Relaxed structures: HfIr5Al4

In HfIr5Al4, one Ir atom in 20 (13-fold site) was replaced by Ru or Ag. All runs used one cell of 40 atoms, in which the atoms and the lattice relaxed.

Ru substituting for Ir (13-fold site) in HfIr5Al4 (P4/mmm), 1 in 20, relaxed in r2SCAN:
{"group": "I4mm", "cell": {"a": 5.964, "c": 31.822}, "sites": [["Al", "8c", 0.2475, 0.2475, 0.356], ["Al", "8c", 0.2498, 0.2498, 0.952], ["Al", "8c", 0.2499, 0.2499, 0.5476], ["Al", "8c", 0.2499, 0.2499, 0.6437], ["Hf", "8c", 0.2499, 0.2499, 0.751], ["Ir", "2a", 0, 0, 0.094], ["Ir", "2a", 0, 0, 0.19], ["Ir", "2a", 0, 0, 0.4059], ["Ir", "2a", 0, 0, 0.4999], ["Ir", "2a", 0, 0, 0.5939], ["Ir", "2a", 0, 0, 0.6899], ["Ir", "2a", 0, 0, 0.8104], ["Ir", "2a", 0, 0, 0.9056], ["Ir", "2a", 0, 0, 0.9999], ["Ir", "4b", 0, 0.5, 0.0939], ["Ir", "4b", 0, 0.5, 0.19], ["Ir", "4b", 0, 0.5, 0.3102], ["Ir", "4b", 0, 0.5, 0.406], ["Ir", "4b", 0, 0.5, 0.4999], ["Ru", "2a", 0, 0, 0.309]]}

Ru substituting for Ir (13-fold site) in HfIr5Al4 (P4/mmm), 1 in 20, relaxed in PBEsol:
{"group": "I4mm", "cell": {"a": 5.948, "c": 31.78}, "sites": [["Al", "8c", 0.2474, 0.2474, 0.3558], ["Al", "8c", 0.2497, 0.2497, 0.952], ["Al", "8c", 0.2499, 0.2499, 0.5477], ["Al", "8c", 0.2499, 0.2499, 0.6439], ["Hf", "8c", 0.2498, 0.2498, 0.751], ["Ir", "2a", 0, 0, 0.0942], ["Ir", "2a", 0, 0, 0.1904], ["Ir", "2a", 0, 0, 0.4057], ["Ir", "2a", 0, 0, 0.4998], ["Ir", "2a", 0, 0, 0.594], ["Ir", "2a", 0, 0, 0.6902], ["Ir", "2a", 0, 0, 0.8102], ["Ir", "2a", 0, 0, 0.9054], ["Ir", "2a", 0, 0, 0.9999], ["Ir", "4b", 0, 0.5, 0.0941], ["Ir", "4b", 0, 0.5, 0.1903], ["Ir", "4b", 0, 0.5, 0.3099], ["Ir", "4b", 0, 0.5, 0.4058], ["Ir", "4b", 0, 0.5, 0.4999], ["Ru", "2a", 0, 0, 0.3086]]}

Ag substituting for Ir (13-fold site) in HfIr5Al4 (P4/mmm), 1 in 20, relaxed in r2SCAN:
{"group": "I4mm", "cell": {"a": 5.949, "c": 32.16}, "sites": [["Ag", "2a", 0, 0, 0.3116], ["Al", "8c", 0.2438, 0.2438, 0.858], ["Al", "8c", 0.2488, 0.2488, 0.4531], ["Al", "8c", 0.2491, 0.2491, 0.1427], ["Al", "8c", 0.2499, 0.2499, 0.0476], ["Hf", "8c", 0.2462, 0.2462, 0.7484], ["Ir", "2a", 0, 0, 0.0004], ["Ir", "2a", 0, 0, 0.094], ["Ir", "2a", 0, 0, 0.1905], ["Ir", "2a", 0, 0, 0.4056], ["Ir", "2a", 0, 0, 0.5003], ["Ir", "2a", 0, 0, 0.5939], ["Ir", "2a", 0, 0, 0.6885], ["Ir", "2a", 0, 0, 0.8101], ["Ir", "2a", 0, 0, 0.9075], ["Ir", "4b", 0, 0.5, 0.0001], ["Ir", "4b", 0, 0.5, 0.0936], ["Ir", "4b", 0, 0.5, 0.1886], ["Ir", "4b", 0, 0.5, 0.3105], ["Ir", "4b", 0, 0.5, 0.4065]]}

Ag substituting for Ir (13-fold site) in HfIr5Al4 (P4/mmm), 1 in 20, relaxed in PBEsol:
{"group": "I4mm", "cell": {"a": 5.93, "c": 32.134}, "sites": [["Ag", "2a", 0, 0, 0.3113], ["Al", "8c", 0.2441, 0.2441, 0.8578], ["Al", "8c", 0.2488, 0.2488, 0.453], ["Al", "8c", 0.249, 0.249, 0.1429], ["Al", "8c", 0.25, 0.25, 0.0477], ["Hf", "8c", 0.2463, 0.2463, 0.7484], ["Ir", "2a", 0, 0, 0.0004], ["Ir", "2a", 0, 0, 0.0942], ["Ir", "2a", 0, 0, 0.1906], ["Ir", "2a", 0, 0, 0.4054], ["Ir", "2a", 0, 0, 0.5003], ["Ir", "2a", 0, 0, 0.594], ["Ir", "2a", 0, 0, 0.6887], ["Ir", "2a", 0, 0, 0.8098], ["Ir", "2a", 0, 0, 0.9074], ["Ir", "4b", 0, 0.5, 0.0001], ["Ir", "4b", 0, 0.5, 0.0937], ["Ir", "4b", 0, 0.5, 0.1889], ["Ir", "4b", 0, 0.5, 0.3102], ["Ir", "4b", 0, 0.5, 0.4064]]}
